Relaxed structures: ScGe2TaO8

In ScGe2TaO8, one Ta atom in 4 was replaced by Nb, Mo or W. All runs used one cell of 48 atoms, in which the atoms and the lattice relaxed.

ScGe2TaO8 (I-4), relaxed in PBEsol0:
{"group": "I-4", "cell": {"a": 4.759, "c": 10.291}, "sites": [["Ge", "2a", 0, 0, 0], ["Ge", "2c", 0, 0.5, 0.25], ["O", "8g", 0.1703, 0.7695, 0.3366], ["O", "8g", 0.1847, 0.2717, 0.9218], ["Sc", "2d", 0, 0.5, 0.75], ["Ta", "2b", 0, 0, 0.5]]}

Nb substituting for Ta in ScGe2TaO8 (I-4), 1 in 4, relaxed in HSE06:
{"group": "I-4", "cell": {"a": 6.77, "c": 20.822}, "sites": [["Ge", "4e", 0, 0, 0.25], ["Ge", "4f", 0, 0.5, 0.5002], ["Ge", "8g", 0.2498, 0.7501, 0.125], ["Nb", "2b", 0, 0, 0.5], ["O", "8g", 0.0298, 0.7992, 0.082], ["O", "8g", 0.03, 0.2993, 0.832], ["O", "8g", 0.03, 0.2996, 0.3321], ["O", "8g", 0.0301, 0.7986, 0.5822], ["O", "8g", 0.043, 0.7293, 0.4616], ["O", "8g", 0.0432, 0.7288, 0.9614], ["O", "8g", 0.0433, 0.2287, 0.2115], ["O", "8g", 0.0433, 0.2287, 0.7115], ["Sc", "8g", 0.2496, 0.2499, 0.625], ["Ta", "2a", 0, 0, 0], ["Ta", "2c", 0, 0.5, 0.25], ["Ta", "2d", 0, 0.5, 0.75]]}

Nb substituting for Ta in ScGe2TaO8 (I-4), 1 in 4, relaxed in PBEsol:
{"group": "I-4", "cell": {"a": 6.779, "c": 20.781}, "sites": [["Ge", "4e", 0, 0, 0.25], ["Ge", "4f", 0, 0.5, 0.5002], ["Ge", "8g", 0.2497, 0.7501, 0.1251], ["Nb", "2b", 0, 0, 0.5], ["O", "8g", 0.0283, 0.798, 0.0816], ["O", "8g", 0.0283, 0.2979, 0.8315], ["O", "8g", 0.0285, 0.2982, 0.3316], ["O", "8g", 0.0285, 0.7968, 0.5818], ["O", "8g", 0.0429, 0.7299, 0.4606], ["O", "8g", 0.043, 0.2297, 0.2107], ["O", "8g", 0.0431, 0.2296, 0.7107], ["O", "8g", 0.0431, 0.7298, 0.9607], ["Sc", "8g", 0.2497, 0.2499, 0.625], ["Ta", "2a", 0, 0, 0], ["Ta", "2c", 0, 0.5, 0.25], ["Ta", "2d", 0, 0.5, 0.75]]}

Nb substituting for Ta in ScGe2TaO8 (I-4), 1 in 4, relaxed in r2SCAN:
{"group": "I-4", "cell": {"a": 6.782, "c": 20.877}, "sites": [["Ge", "4e", 0, 0, 0.25], ["Ge", "4f", 0, 0.5, 0.5002], ["Ge", "8g", 0.2496, 0.7502, 0.1251], ["Nb", "2b", 0, 0, 0.5], ["O", "8g", 0.0298, 0.7991, 0.0821], ["O", "8g", 0.0298, 0.2988, 0.832], ["O", "8g", 0.03, 0.2992, 0.3321], ["O", "8g", 0.03, 0.7976, 0.5824], ["O", "8g", 0.0434, 0.7287, 0.4613], ["O", "8g", 0.0435, 0.2288, 0.2115], ["O", "8g", 0.0436, 0.2287, 0.7115], ["O", "8g", 0.0437, 0.7289, 0.9615], ["Sc", "8g", 0.2497, 0.2499, 0.6251], ["Ta", "2a", 0, 0, 0], ["Ta", "2c", 0, 0.5, 0.25], ["Ta", "2d", 0, 0.5, 0.75]]}

Nb substituting for Ta in ScGe2TaO8 (I-4), 1 in 4, relaxed in PBEsol0:
{"group": "I-4", "cell": {"a": 6.728, "c": 20.595}, "sites": [["Ge", "4e", 0, 0, 0.25], ["Ge", "4f", 0, 0.5, 0.5001], ["Ge", "8g", 0.2498, 0.7501, 0.125], ["Nb", "2b", 0, 0, 0.5], ["O", "8g", 0.0299, 0.7992, 0.0817], ["O", "8g", 0.03, 0.2993, 0.8317], ["O", "8g", 0.0301, 0.2996, 0.3317], ["O", "8g", 0.0301, 0.7987, 0.5818], ["O", "8g", 0.0432, 0.7288, 0.461], ["O", "8g", 0.0433, 0.7284, 0.9609], ["O", "8g", 0.0434, 0.2282, 0.7109], ["O", "8g", 0.0434, 0.2283, 0.2109], ["Sc", "8g", 0.2496, 0.2499, 0.625], ["Ta", "2a", 0, 0, 0], ["Ta", "2c", 0, 0.5, 0.25], ["Ta", "2d", 0, 0.5, 0.75]]}

Mo substituting for Ta in ScGe2TaO8 (I-4), 1 in 4, spin-polarized, relaxed in HSE06:
{"group": "I-4", "cell": {"a": 6.772, "c": 20.694}, "sites": [["Ge", "4e", 0, 0, 0.25], ["Ge", "4f", 0, 0.5, 0.0009], ["Ge", "8g", 0.248, 0.2497, 0.376], ["Mo", "2b", 0, 0, 0.5], ["O", "8g", 0.0296, 0.8038, 0.5802], ["O", "8g", 0.0298, 0.8005, 0.0818], ["O", "8g", 0.0301, 0.2996, 0.332], ["O", "8g", 0.0321, 0.3011, 0.8327], ["O", "8g", 0.0423, 0.7275, 0.9613], ["O", "8g", 0.0438, 0.2286, 0.7111], ["O", "8g", 0.0441, 0.2282, 0.2112], ["O", "8g", 0.0447, 0.7277, 0.4599], ["Sc", "8g", 0.2494, 0.7504, 0.8755], ["Ta", "2a", 0, 0, 0], ["Ta", "2c", 0, 0.5, 0.25], ["Ta", "2d", 0, 0.5, 0.75]]}

Mo substituting for Ta in ScGe2TaO8 (I-4), 1 in 4, spin-polarized, relaxed in PBEsol:
{"group": "I-4", "cell": {"a": 6.782, "c": 20.661}, "sites": [["Ge", "4e", 0, 0, 0.25], ["Ge", "4f", 0, 0.5, 0.0011], ["Ge", "8g", 0.2477, 0.2498, 0.3761], ["Mo", "2b", 0, 0, 0.5], ["O", "8g", 0.0278, 0.8018, 0.5798], ["O", "8g", 0.0279, 0.7992, 0.0814], ["O", "8g", 0.0283, 0.2982, 0.3315], ["O", "8g", 0.0308, 0.2996, 0.8322], ["O", "8g", 0.0418, 0.7285, 0.9606], ["O", "8g", 0.0436, 0.2296, 0.7104], ["O", "8g", 0.0439, 0.2291, 0.2104], ["O", "8g", 0.0444, 0.7286, 0.4589], ["Sc", "8g", 0.249, 0.7504, 0.8753], ["Ta", "2a", 0, 0, 0], ["Ta", "2c", 0, 0.5, 0.25], ["Ta", "2d", 0, 0.5, 0.75]]}

Mo substituting for Ta in ScGe2TaO8 (I-4), 1 in 4, spin-polarized, relaxed in r2SCAN:
{"group": "I-4", "cell": {"a": 6.784, "c": 20.755}, "sites": [["Ge", "4e", 0, 0, 0.2501], ["Ge", "4f", 0, 0.5, 0.0009], ["Ge", "8g", 0.2481, 0.25, 0.3759], ["Mo", "2b", 0, 0, 0.5], ["O", "8g", 0.0296, 0.8024, 0.5805], ["O", "8g", 0.0296, 0.8005, 0.082], ["O", "8g", 0.0299, 0.2992, 0.332], ["O", "8g", 0.032, 0.3006, 0.8327], ["O", "8g", 0.0428, 0.7277, 0.9614], ["O", "8g", 0.0441, 0.2286, 0.7112], ["O", "8g", 0.0443, 0.2282, 0.2112], ["O", "8g", 0.0451, 0.7271, 0.4597], ["Sc", "8g", 0.2493, 0.7505, 0.8754], ["Ta", "2a", 0, 0, 0], ["Ta", "2c", 0, 0.5, 0.25], ["Ta", "2d", 0, 0.5, 0.75]]}

Mo substituting for Ta in ScGe2TaO8 (I-4), 1 in 4, spin-polarized, relaxed in PBEsol0:
{"group": "I-4", "cell": {"a": 6.729, "c": 20.484}, "sites": [["Ge", "4e", 0, 0, 0.25], ["Ge", "4f", 0, 0.5, 0.001], ["Ge", "8g", 0.2479, 0.2496, 0.3761], ["Mo", "2b", 0, 0, 0.5], ["O", "8g", 0.0294, 0.804, 0.5799], ["O", "8g", 0.0297, 0.8001, 0.0815], ["O", "8g", 0.03, 0.2994, 0.3317], ["O", "8g", 0.0322, 0.3009, 0.8324], ["O", "8g", 0.0422, 0.7271, 0.9608], ["O", "8g", 0.0439, 0.2282, 0.7107], ["O", "8g", 0.0442, 0.2278, 0.2107], ["O", "8g", 0.0446, 0.7276, 0.4595], ["Sc", "8g", 0.2493, 0.7503, 0.8754], ["Ta", "2a", 0, 0, 0], ["Ta", "2c", 0, 0.5, 0.25], ["Ta", "2d", 0, 0.5, 0.75]]}

W substituting for Ta in ScGe2TaO8 (I-4), 1 in 4, spin-polarized, relaxed in HSE06:
{"group": "I-4", "cell": {"a": 6.776, "c": 20.687}, "sites": [["Ge", "4e", 0, 0, 0.2501], ["Ge", "4f", 0, 0.5, 0.0012], ["Ge", "8g", 0.248, 0.2495, 0.376], ["O", "8g", 0.0298, 0.8046, 0.5801], ["O", "8g", 0.0301, 0.8011, 0.0819], ["O", "8g", 0.0301, 0.2996, 0.3319], ["O", "8g", 0.0322, 0.3014, 0.8327], ["O", "8g", 0.0426, 0.7273, 0.9614], ["O", "8g", 0.0438, 0.2285, 0.7111], ["O", "8g", 0.0441, 0.2281, 0.2111], ["O", "8g", 0.0452, 0.7269, 0.4597], ["Sc", "8g", 0.2491, 0.2492, 0.1246], ["Ta", "2a", 0, 0, 0], ["Ta", "2c", 0, 0.5, 0.25], ["Ta", "2d", 0, 0.5, 0.75], ["W", "2b", 0, 0, 0.5]]}

W substituting for Ta in ScGe2TaO8 (I-4), 1 in 4, spin-polarized, relaxed in PBEsol:
{"group": "I-4", "cell": {"a": 6.784, "c": 20.656}, "sites": [["Ge", "4e", 0, 0, 0.2501], ["Ge", "4f", 0, 0.5, 0.0014], ["Ge", "8g", 0.2477, 0.2496, 0.376], ["O", "8g", 0.0278, 0.8031, 0.5796], ["O", "8g", 0.0282, 0.7996, 0.0815], ["O", "8g", 0.0283, 0.2982, 0.3315], ["O", "8g", 0.0308, 0.2999, 0.8323], ["O", "8g", 0.042, 0.7282, 0.9606], ["O", "8g", 0.0436, 0.2296, 0.7104], ["O", "8g", 0.0439, 0.2291, 0.2104], ["O", "8g", 0.0451, 0.7284, 0.4589], ["Sc", "8g", 0.2488, 0.7507, 0.8753], ["Ta", "2a", 0, 0, 0], ["Ta", "2c", 0, 0.5, 0.25], ["Ta", "2d", 0, 0.5, 0.75], ["W", "2b", 0, 0, 0.5]]}

W substituting for Ta in ScGe2TaO8 (I-4), 1 in 4, spin-polarized, relaxed in r2SCAN:
{"group": "I-4", "cell": {"a": 6.786, "c": 20.743}, "sites": [["Ge", "4e", 0, 0, 0.2501], ["Ge", "4f", 0, 0.5, 0.0012], ["Ge", "8g", 0.248, 0.2496, 0.3759], ["O", "8g", 0.0296, 0.8039, 0.5802], ["O", "8g", 0.0299, 0.8008, 0.082], ["O", "8g", 0.0299, 0.2992, 0.332], ["O", "8g", 0.0321, 0.301, 0.8328], ["O", "8g", 0.043, 0.7273, 0.9614], ["O", "8g", 0.0441, 0.2286, 0.7111], ["O", "8g", 0.0443, 0.2281, 0.2112], ["O", "8g", 0.0456, 0.7268, 0.4596], ["Sc", "8g", 0.2491, 0.7509, 0.8754], ["Ta", "2a", 0, 0, 0], ["Ta", "2c", 0, 0.5, 0.25], ["Ta", "2d", 0, 0.5, 0.75], ["W", "2b", 0, 0, 0.5]]}

W substituting for Ta in ScGe2TaO8 (I-4), 1 in 4, spin-polarized, relaxed in PBEsol0:
{"group": "I-4", "cell": {"a": 6.732, "c": 20.479}, "sites": [["Ge", "4e", 0, 0, 0.2501], ["Ge", "4f", 0, 0.5, 0.0012], ["Ge", "8g", 0.2479, 0.2495, 0.376], ["O", "8g", 0.0296, 0.8047, 0.5799], ["O", "8g", 0.0301, 0.2995, 0.3316], ["O", "8g", 0.0301, 0.8008, 0.0816], ["O", "8g", 0.0323, 0.3012, 0.8324], ["O", "8g", 0.0426, 0.7269, 0.9609], ["O", "8g", 0.0439, 0.2282, 0.7106], ["O", "8g", 0.0442, 0.2277, 0.2107], ["O", "8g", 0.0451, 0.7268, 0.4593], ["Sc", "8g", 0.2491, 0.7508, 0.8753], ["Ta", "2a", 0, 0, 0], ["Ta", "2c", 0, 0.5, 0.25], ["Ta", "2d", 0, 0.5, 0.75], ["W", "2b", 0, 0, 0.5]]}
